Relaxed structures: Ti8Mo2NiPt

Biaxial strain was applied to Ti8Mo2NiPt in the (100) plane. Positive strain is tensile. Indices refer to the conventional cell of the ordered crystal (I4/mmm). On the tetragonal axes of the simpler crystal in which Pt and Ni aren't told apart, (100) is of the type {110}. The atoms and the rest of the lattice relaxed, so that the only stress is the imposed one.

Ti8Mo2NiPt (I4/mmm), relaxed in PBEsol (our DFT code):
{"group": "I4/mmm", "cell": {"a": 4.412, "c": 18.823}, "sites": [["Mo", "4d", 0, 0.5, 0.25], ["Ni", "2a", 0, 0, 0], ["Pt", "2b", 0, 0, 0.5], ["Ti", "4e", 0, 0, 0.1701], ["Ti", "4e", 0, 0, 0.33], ["Ti", "8g", 0, 0.5, 0.0795]]}

Ti8Mo2NiPt (I4/mmm), relaxed in BEEF-vdW (VASP):
{"group": "I4/mmm", "cell": {"a": 4.468, "c": 19.09}, "sites": [["Mo", "4d", 0, 0.5, 0.25], ["Ni", "2a", 0, 0, 0], ["Pt", "2b", 0, 0, 0.5], ["Ti", "4e", 0, 0, 0.17], ["Ti", "4e", 0, 0, 0.33], ["Ti", "8g", 0, 0.5, 0.08]]}

Ti8Mo2NiPt (I4/mmm), -1.5% biaxial strain in the (100) plane, relaxed in PBEsol (our DFT code):
{"group": "Immm", "cell": {"a": 4.346, "b": 4.489, "c": 18.541}, "sites": [["Mo", "4i", 0, 0, 0.2501], ["Ni", "2b", 0, 0.5, 0.5], ["Pt", "2d", 0, 0.5, 0], ["Ti", "4i", 0, 0, 0.0793], ["Ti", "4i", 0, 0, 0.4201], ["Ti", "4j", 0, 0.5, 0.1699], ["Ti", "4j", 0, 0.5, 0.3302]]}

Ti8Mo2NiPt (I4/mmm), -1.5% biaxial strain in the (100) plane, relaxed in r2SCAN (our DFT code):
{"group": "Immm", "cell": {"a": 4.381, "b": 4.527, "c": 18.739}, "sites": [["Mo", "4i", 0, 0, 0.2502], ["Ni", "2b", 0, 0.5, 0.5], ["Pt", "2d", 0, 0.5, 0], ["Ti", "4i", 0, 0, 0.079], ["Ti", "4i", 0, 0, 0.4204], ["Ti", "4j", 0, 0.5, 0.1705], ["Ti", "4j", 0, 0.5, 0.3296]]}

Ti8Mo2NiPt (I4/mmm), -1.5% biaxial strain in the (100) plane, relaxed in HSE06 (our DFT code):
{"group": "Immm", "cell": {"a": 4.36, "b": 4.514, "c": 18.785}, "sites": [["Mo", "4i", 0, 0, 0.2505], ["Ni", "2b", 0, 0.5, 0.5], ["Pt", "2d", 0, 0.5, 0], ["Ti", "4i", 0, 0, 0.0795], ["Ti", "4i", 0, 0, 0.4199], ["Ti", "4j", 0, 0.5, 0.171], ["Ti", "4j", 0, 0.5, 0.3285]]}

Ti8Mo2NiPt (I4/mmm), -0.75% biaxial strain in the (100) plane, relaxed in PBEsol (our DFT code):
{"group": "Immm", "cell": {"a": 4.379, "b": 4.45, "c": 18.682}, "sites": [["Mo", "4i", 0, 0, 0.25], ["Ni", "2b", 0, 0.5, 0.5], ["Pt", "2d", 0, 0.5, 0], ["Ti", "4i", 0, 0, 0.0794], ["Ti", "4i", 0, 0, 0.4203], ["Ti", "4j", 0, 0.5, 0.17], ["Ti", "4j", 0, 0.5, 0.33]]}

Ti8Mo2NiPt (I4/mmm), -0.75% biaxial strain in the (100) plane, relaxed in r2SCAN (our DFT code):
{"group": "Immm", "cell": {"a": 4.414, "b": 4.486, "c": 18.881}, "sites": [["Mo", "4i", 0, 0, 0.2501], ["Ni", "2b", 0, 0.5, 0.5], ["Pt", "2d", 0, 0.5, 0], ["Ti", "4i", 0, 0, 0.0791], ["Ti", "4i", 0, 0, 0.4206], ["Ti", "4j", 0, 0.5, 0.1705], ["Ti", "4j", 0, 0.5, 0.3296]]}

Ti8Mo2NiPt (I4/mmm), -0.75% biaxial strain in the (100) plane, relaxed in HSE06 (our DFT code):
{"group": "Immm", "cell": {"a": 4.394, "b": 4.466, "c": 18.928}, "sites": [["Mo", "4i", 0, 0, 0.2502], ["Ni", "2b", 0, 0.5, 0.5], ["Pt", "2d", 0, 0.5, 0], ["Ti", "4i", 0, 0, 0.0797], ["Ti", "4i", 0, 0, 0.4201], ["Ti", "4j", 0, 0.5, 0.1709], ["Ti", "4j", 0, 0.5, 0.3286]]}

Ti8Mo2NiPt (I4/mmm), +0.75% biaxial strain in the (100) plane, relaxed in PBEsol (our DFT code):
{"group": "Immm", "cell": {"a": 4.375, "b": 4.445, "c": 18.964}, "sites": [["Mo", "4i", 0, 0, 0.2501], ["Ni", "2b", 0, 0.5, 0.5], ["Pt", "2d", 0, 0.5, 0], ["Ti", "4i", 0, 0, 0.0793], ["Ti", "4i", 0, 0, 0.4204], ["Ti", "4j", 0, 0.5, 0.1701], ["Ti", "4j", 0, 0.5, 0.3298]]}

Ti8Mo2NiPt (I4/mmm), +0.75% biaxial strain in the (100) plane, relaxed in r2SCAN (our DFT code):
{"group": "Immm", "cell": {"a": 4.41, "b": 4.481, "c": 19.167}, "sites": [["Mo", "4i", 0, 0, 0.2501], ["Ni", "2b", 0, 0.5, 0.5], ["Pt", "2d", 0, 0.5, 0], ["Ti", "4i", 0, 0, 0.079], ["Ti", "4i", 0, 0, 0.4207], ["Ti", "4j", 0, 0.5, 0.1706], ["Ti", "4j", 0, 0.5, 0.3294]]}

Ti8Mo2NiPt (I4/mmm), +0.75% biaxial strain in the (100) plane, relaxed in HSE06 (our DFT code):
{"group": "Immm", "cell": {"a": 4.391, "b": 4.46, "c": 19.214}, "sites": [["Mo", "4i", 0, 0, 0.2502], ["Ni", "2b", 0, 0.5, 0.5], ["Pt", "2d", 0, 0.5, 0], ["Ti", "4i", 0, 0, 0.0796], ["Ti", "4i", 0, 0, 0.4202], ["Ti", "4j", 0, 0.5, 0.171], ["Ti", "4j", 0, 0.5, 0.3285]]}

Ti8Mo2NiPt (I4/mmm), +1.5% biaxial strain in the (100) plane, relaxed in PBEsol (our DFT code):
{"group": "Immm", "cell": {"a": 4.336, "b": 4.478, "c": 19.105}, "sites": [["Mo", "4i", 0, 0, 0.2502], ["Ni", "2b", 0, 0.5, 0.5], ["Pt", "2d", 0, 0.5, 0], ["Ti", "4i", 0, 0, 0.0791], ["Ti", "4i", 0, 0, 0.4204], ["Ti", "4j", 0, 0.5, 0.1701], ["Ti", "4j", 0, 0.5, 0.3298]]}

Ti8Mo2NiPt (I4/mmm), +1.5% biaxial strain in the (100) plane, relaxed in BEEF-vdW (VASP):
{"group": "Immm", "cell": {"a": 4.393, "b": 4.535, "c": 19.376}, "sites": [["Mo", "4i", 0, 0, 0.2502], ["Ni", "2b", 0, 0.5, 0.5], ["Pt", "2d", 0, 0.5, 0], ["Ti", "4i", 0, 0, 0.0796], ["Ti", "4i", 0, 0, 0.4198], ["Ti", "4j", 0, 0.5, 0.1702], ["Ti", "4j", 0, 0.5, 0.3298]]}

Ti8Mo2NiPt (I4/mmm), +1.5% biaxial strain in the (100) plane, relaxed in r2SCAN (our DFT code):
{"group": "Immm", "cell": {"a": 4.37, "b": 4.514, "c": 19.309}, "sites": [["Mo", "4i", 0, 0, 0.2503], ["Ni", "2b", 0, 0.5, 0.5], ["Pt", "2d", 0, 0.5, 0], ["Ti", "4i", 0, 0, 0.0787], ["Ti", "4i", 0, 0, 0.4207], ["Ti", "4j", 0, 0.5, 0.1706], ["Ti", "4j", 0, 0.5, 0.3293]]}

Ti8Mo2NiPt (I4/mmm), +1.5% biaxial strain in the (100) plane, relaxed in HSE06 (our DFT code):
{"group": "Immm", "cell": {"a": 4.34, "b": 4.493, "c": 19.357}, "sites": [["Mo", "4i", 0, 0, 0.2506], ["Ni", "2b", 0, 0.5, 0.5], ["Pt", "2d", 0, 0.5, 0], ["Ti", "4i", 0, 0, 0.0793], ["Ti", "4i", 0, 0, 0.4201], ["Ti", "4j", 0, 0.5, 0.171], ["Ti", "4j", 0, 0.5, 0.3284]]}

Ti8Mo2NiPt (I4/mmm), +1.5% biaxial strain in the (100) plane, other dimensions held, relaxed in PBEsol (our DFT code):
{"group": "Immm", "cell": {"a": 4.412, "b": 4.478, "c": 19.105}, "sites": [["Mo", "4i", 0, 0, 0.2501], ["Ni", "2b", 0, 0.5, 0.5], ["Pt", "2d", 0, 0.5, 0], ["Ti", "4i", 0, 0, 0.0791], ["Ti", "4i", 0, 0, 0.4207], ["Ti", "4j", 0, 0.5, 0.1705], ["Ti", "4j", 0, 0.5, 0.3294]]}

Ti8Mo2NiPt (I4/mmm), +1.5% biaxial strain in the (100) plane, other dimensions held, relaxed in r2SCAN (our DFT code):
{"group": "Immm", "cell": {"a": 4.447, "b": 4.514, "c": 19.309}, "sites": [["Mo", "4i", 0, 0, 0.2501], ["Ni", "2b", 0, 0.5, 0.5], ["Pt", "2d", 0, 0.5, 0], ["Ti", "4i", 0, 0, 0.0788], ["Ti", "4i", 0, 0, 0.4209], ["Ti", "4j", 0, 0.5, 0.1709], ["Ti", "4j", 0, 0.5, 0.329]]}

Ti8Mo2NiPt (I4/mmm), +1.5% biaxial strain in the (100) plane, other dimensions held, relaxed in HSE06 (our DFT code):
{"group": "Immm", "cell": {"a": 4.427, "b": 4.493, "c": 19.357}, "sites": [["Mo", "4i", 0, 0, 0.2502], ["Ni", "2b", 0, 0.5, 0.5], ["Pt", "2d", 0, 0.5, 0], ["Ti", "4i", 0, 0, 0.0795], ["Ti", "4i", 0, 0, 0.4203], ["Ti", "4j", 0, 0.5, 0.1714], ["Ti", "4j", 0, 0.5, 0.3281]]}
